Crystal record: TaNbC (P-3m1)

The starting structure is that of Ta2C (P-3m1), with 1/2 of the Ta replaced by Nb in one ordered arrangement.

The geometry is from PBE (420 eV cutoff) under symmetry constraints. Values from the machine-learned potential PET-OMat-S and r2SCAN follow a separate relaxation.

Computing times, on virtual CPUs of a shared Intel Xeon (Granite Rapids) server
Method | k-points | One run
PBE | 9×9×3 | 18 s on 1 CPU
r2SCAN | 9×9×3 | 34 s on 1 CPU
PET-OMat-S | n/a | under 1 s on 1 CPU
One run is the wall time to compute the 6-atom cell from scratch, at fixed geometry with those k-points, plus any analysis of its bands, orbitals and charges, which differs between methods.

The formation energy's elemental references include diamond-cubic C.

Property | PBE | PET-OMat-S | r2SCAN
Formation energy (eV/atom) | −0.603 | −0.574 | −0.673
Volume per atom (Å³) | 14.08 | 14.13 | 13.97
Bulk modulus (GPa) | 240 | 220 | 253
Highest TO phonon at Γ (cm⁻¹) | 626 | 626 | 631

It has no band gap in PBE.

At 0 K, PBE finds no imaginary vibration at the zone centre.

The crystal is trigonal (P-3m1). Its primitive cell in POSCAR format:
TaNbC
1.0
0 -2.7119 1.5657
0 2.7119 1.5657
-9.9449 0 0
C Nb Ta
2 2 2
Direct
0 0 0.7517
0 0 0.2483
0.3333 0.6667 0.3747
0.6667 0.3333 0.6253
0.3333 0.6667 0.8765
0.6667 0.3333 0.1235

Ta has 3 C at 2.19 Å; Nb has 3 C at 2.20 Å.